Relaxed structures: Nb2Mo3

A uniaxial stress strained Nb2Mo3 along [100]. Positive strain is tensile. Indices refer to the conventional cell of the ordered crystal (C2/m). On the cubic axes of the simpler crystal in which Nb and Mo aren't told apart, [100] is of the type <322>. The atoms and the rest of the lattice relaxed, so that the only stress is the imposed one.

Nb2Mo3 (C2/m), -1% uniaxial strain along [100], relaxed in r2SCAN:
{"group": "C2/m", "cell": {"a": 13.062, "b": 4.53, "c": 2.799, "beta": 97.96}, "sites": [["Mo", "2a", 0, 0, 0], ["Mo", "4i", 0.201, 0, 0.8071], ["Nb", "4i", 0.1013, 0.5, 0.3955]]}

Nb2Mo3 (C2/m), -1% uniaxial strain along [100], relaxed in PBEsol:
{"group": "C2/m", "cell": {"a": 12.954, "b": 4.5, "c": 2.777, "beta": 97.91}, "sites": [["Mo", "2a", 0, 0, 0], ["Mo", "4i", 0.2008, 0, 0.8055], ["Nb", "4i", 0.1013, 0.5, 0.3965]]}

Nb2Mo3 (C2/m), +1% uniaxial strain along [100], relaxed in r2SCAN:
{"group": "C2/m", "cell": {"a": 13.326, "b": 4.501, "c": 2.78, "beta": 98.41}, "sites": [["Mo", "2a", 0, 0, 0], ["Mo", "4i", 0.2013, 0, 0.8075], ["Nb", "4i", 0.1012, 0.5, 0.3955]]}

Nb2Mo3 (C2/m), +1% uniaxial strain along [100], relaxed in PBEsol:
{"group": "C2/m", "cell": {"a": 13.216, "b": 4.471, "c": 2.759, "beta": 98.32}, "sites": [["Mo", "2a", 0, 0, 0], ["Mo", "4i", 0.2011, 0, 0.806], ["Nb", "4i", 0.1012, 0.5, 0.3965]]}

Nb2Mo3 (C2/m), +2% uniaxial strain along [100], relaxed in r2SCAN:
{"group": "C2/m", "cell": {"a": 13.458, "b": 4.485, "c": 2.772, "beta": 98.65}, "sites": [["Mo", "2a", 0, 0, 0], ["Mo", "4i", 0.2015, 0, 0.8077], ["Nb", "4i", 0.1011, 0.5, 0.3956]]}

Nb2Mo3 (C2/m), +2% uniaxial strain along [100], relaxed in PBEsol:
{"group": "C2/m", "cell": {"a": 13.347, "b": 4.454, "c": 2.752, "beta": 98.56}, "sites": [["Mo", "2a", 0, 0, 0], ["Mo", "4i", 0.2013, 0, 0.8062], ["Nb", "4i", 0.1011, 0.5, 0.3965]]}

Nb2Mo3 (C2/m), +2% uniaxial strain along [100], other dimensions held, relaxed in r2SCAN:
{"group": "C2/m", "cell": {"a": 13.458, "b": 4.516, "c": 2.79, "beta": 98.34}, "sites": [["Mo", "2a", 0, 0, 0], ["Mo", "4i", 0.2015, 0, 0.8081], ["Nb", "4i", 0.1012, 0.5, 0.3953]]}

Nb2Mo3 (C2/m), +2% uniaxial strain along [100], other dimensions held, relaxed in PBEsol:
{"group": "C2/m", "cell": {"a": 13.347, "b": 4.486, "c": 2.769, "beta": 98.26}, "sites": [["Mo", "2a", 0, 0, 0], ["Mo", "4i", 0.2013, 0, 0.8065], ["Nb", "4i", 0.1012, 0.5, 0.3963]]}
